Relaxed structures: Li2ZnGe

In Li2ZnGe, every Li atom was replaced by Na, Ag or Cd. Each began in the structure of Li2ZnGe, and the atoms and the lattice relaxed within its symmetry.

Li2ZnGe (F-43m), relaxed in PBEsol (VASP):
{"group": "F-43m", "cell": {"a": 6.074}, "sites": [["Ge", "4b", 0, 0, 0.5], ["Li", "4a", 0, 0, 0], ["Li", "4d", 0.25, 0.25, 0.75], ["Zn", "4c", 0.25, 0.25, 0.25]]}

Li2ZnGe (F-43m), relaxed in r2SCAN (GPAW):
{"group": "F-43m", "cell": {"a": 6.116}, "sites": [["Ge", "4b", 0, 0, 0.5], ["Li", "4a", 0, 0, 0], ["Li", "4d", 0.25, 0.25, 0.75], ["Zn", "4c", 0.25, 0.25, 0.25]]}

Li2ZnGe (F-43m), relaxed in BLYP (SIESTA):
{"group": "F-43m", "cell": {"a": 6.267}, "sites": [["Ge", "4b", 0, 0, 0.5], ["Li", "4a", 0, 0, 0], ["Li", "4d", 0.25, 0.25, 0.75], ["Zn", "4c", 0.25, 0.25, 0.25]]}

Na2ZnGe (F-43m), unstable to distortion according to a learned potential, relaxed in BLYP (SIESTA):
{"group": "F-43m", "cell": {"a": 6.935}, "sites": [["Ge", "4b", 0, 0, 0.5], ["Na", "4a", 0, 0, 0], ["Na", "4d", 0.25, 0.25, 0.75], ["Zn", "4c", 0.25, 0.25, 0.25]]}

Ag2ZnGe (F-43m), unstable to distortion according to a learned potential, relaxed in BLYP (SIESTA):
{"group": "F-43m", "cell": {"a": 6.741}, "sites": [["Ag", "4a", 0, 0, 0], ["Ag", "4d", 0.25, 0.25, 0.75], ["Ge", "4b", 0, 0, 0.5], ["Zn", "4c", 0.25, 0.25, 0.25]]}

Cd2ZnGe (F-43m), unstable to distortion according to a learned potential, relaxed in r2SCAN (GPAW):
{"group": "F-43m", "cell": {"a": 6.815}, "sites": [["Cd", "4a", 0, 0, 0], ["Cd", "4d", 0.25, 0.25, 0.75], ["Ge", "4b", 0, 0, 0.5], ["Zn", "4c", 0.25, 0.25, 0.25]]}

Cd2ZnGe (F-43m), unstable to distortion according to a learned potential, relaxed in BLYP (SIESTA):
{"group": "F-43m", "cell": {"a": 7.08}, "sites": [["Cd", "4a", 0, 0, 0], ["Cd", "4d", 0.25, 0.25, 0.75], ["Ge", "4b", 0, 0, 0.5], ["Zn", "4c", 0.25, 0.25, 0.25]]}

Ag2ZnGe (F-43m), held on the lattice of Li2ZnGe, relaxed in PBEsol (VASP):
{"group": "F-43m", "cell": {"a": 6.073}, "sites": [["Ag", "4a", 0, 0, 0], ["Ag", "4d", 0.25, 0.25, 0.75], ["Ge", "4b", 0, 0, 0.5], ["Zn", "4c", 0.25, 0.25, 0.25]]}

Ag2ZnGe (F-43m), held on the lattice of Li2ZnGe, relaxed in BLYP (SIESTA):
{"group": "F-43m", "cell": {"a": 6.267}, "sites": [["Ag", "4a", 0, 0, 0], ["Ag", "4d", 0.25, 0.25, 0.75], ["Ge", "4b", 0, 0, 0.5], ["Zn", "4c", 0.25, 0.25, 0.25]]}
